Monoclinic Hf6Co3NiSi6 from first principles

Hf6Co3NiSi6 was derived from Hf3Co2Si3 (Cmcm) by replacing 25% of the Co by Ni in an ordered pattern.

How was it computed?
The DFT code relaxed the cell in r2SCAN, with the DFT code's soft PAW datasets, plane waves to 500 eV, Gaussian smearing of 0.1 eV. A copy was also relaxed with PBEsol and the machine-learned potential SevenNet-l3i5.

Computing times, on virtual CPUs of a shared Intel Xeon (Granite Rapids) server
Method | k-points | One run
r2SCAN | 9×9×3 | 2.4 min on 12 CPUs
PBEsol | 9×9×3 | 2.3 min on 8 CPUs
r2SCAN+rVV10 | 9×9×3 | 2.4 min on 8 CPUs
SevenNet-l3i5 | n/a | under 1 s on 1 CPU
One run is the wall time to compute the 16-atom cell from scratch, at fixed geometry with those k-points, plus any analysis of its bands, orbitals and charges, which differs between methods.

The properties listed below are for a state with no moment on Co or Ni. The density of states is a broadened average over interpolated bands, and can be 20% or more from the value at the Fermi level itself.

Where are the atoms?
The crystal is monoclinic (Cm). Its primitive cell in POSCAR format:
Hf6Co3NiSi6
1.0
1.9032 -4.9387 0.0129
1.9032 4.9387 -0.0129
0 -0.0334 12.7462
Si Ni Co Hf
6 1 3 6
Direct
0.6107 0.3893 0.957
0.3894 0.6106 0.0429
0.611 0.389 0.5416
0.3908 0.6092 0.4598
0.3346 0.6654 0.7514
0.6646 0.3354 0.2478
0.7812 0.2188 0.415
0.2192 0.7808 0.5848
0.7785 0.2215 0.0791
0.2211 0.7789 0.9212
0.9244 0.0756 0.8839
0.0746 0.9254 0.1164
0.9249 0.0751 0.618
0.0745 0.9255 0.3825
0.6348 0.3652 0.7491
0.3657 0.6343 0.2495

What is known of its stability?
At 0 K, SevenNet-l3i5 finds no imaginary vibration in a supercell of 64 atoms.

What does the calculation predict?
Property | r2SCAN | PBEsol | SevenNet-l3i5
Formation energy (eV/atom) | −0.838 | −0.919 | −0.876
Volume per atom (Å³) | 14.98 | 14.79 | 15.23
Bulk modulus (GPa) | n/a | n/a | 178
Density of states within 0.4 eV of E_F (states/eV per atom) | 0.62 | 0.67 | n/a

It has no band gap in r2SCAN, and the states at the Fermi level are mainly Hf d and Co d.